Relaxed structures: Sc2Ge2S5

Sheets with different numbers of (0001) layers were taken from layered Sc2Ge2S5, stacked as in the bulk. Indices refer to the conventional cell of the ordered crystal (P-3m1). Each sheet stands free in vacuum, and its atoms and in-plane lattice relaxed.

A sheet of Sc2Ge2S5 (P-3m1), 2 layers, relaxed in LDA (CP2K):
18
Lattice="3.6856 0 0 -1.8428 3.1918 0 0 0 40.3333" pbc="T T F"
S 1.843 1.064 6.783
Sc 0 0 7.976
S 0 2.128 9.636
Ge 1.843 1.064 11.213
S 0 0 12.754
Ge 0 2.128 14.294
S 1.843 1.064 15.872
Sc 0 0 17.53
S 0 2.128 18.728
S 1.843 1.064 21.606
Sc 0 0 22.804
S 0 2.128 24.462
Ge 1.843 1.064 26.039
S 0 0 27.58
Ge 0 2.128 29.12
S 1.843 1.064 30.697
Sc 0 0 32.358
S 0 2.128 33.551
